Relaxed structures: MoIr3

In MoIr3, every Ir atom was replaced by Pd or Au. Each began in the structure of MoIr3, and the atoms and the lattice relaxed within its symmetry.

MoPd3 (P63/mmc), relaxed in rMS-RPBEl (VASP):
{"group": "P6_3/mmc", "cell": {"a": 5.466, "c": 4.571}, "sites": [["Mo", "2d", "1/3", "2/3", 0.75], ["Pd", "6h", 0.1702, 0.3405, 0.25]]}

MoAu3 (P63/mmc), relaxed in PBEsol (our DFT code):
{"group": "P6_3/mmc", "cell": {"a": 5.839, "c": 4.514}, "sites": [["Au", "6h", 0.1703, 0.3406, 0.25], ["Mo", "2d", "1/3", "2/3", 0.75]]}

MoAu3 (P63/mmc), relaxed in rMS-RPBEl (VASP):
{"group": "P6_3/mmc", "cell": {"a": 5.854, "c": 4.521}, "sites": [["Au", "6h", 0.1703, 0.3406, 0.25], ["Mo", "2d", "1/3", "2/3", 0.75]]}

MoAu3 (P63/mmc), held on the lattice of MoIr3, relaxed in r2SCAN (our DFT code):
{"group": "P6_3/mmc", "cell": {"a": 5.503, "c": 4.387}, "sites": [["Au", "6h", 0.1685, 0.337, 0.25], ["Mo", "2d", "1/3", "2/3", 0.75]]}

MoAu3 (P63/mmc), held on the lattice of MoIr3, relaxed in PBEsol (our DFT code):
{"group": "P6_3/mmc", "cell": {"a": 5.481, "c": 4.37}, "sites": [["Au", "6h", 0.1686, 0.3371, 0.25], ["Mo", "2d", "1/3", "2/3", 0.75]]}

MoAu3 (P63/mmc), held on the lattice of MoIr3, relaxed in rMS-RPBEl (VASP):
{"group": "P6_3/mmc", "cell": {"a": 5.48, "c": 4.373}, "sites": [["Au", "6h", 0.1684, 0.3369, 0.25], ["Mo", "2d", "1/3", "2/3", 0.75]]}
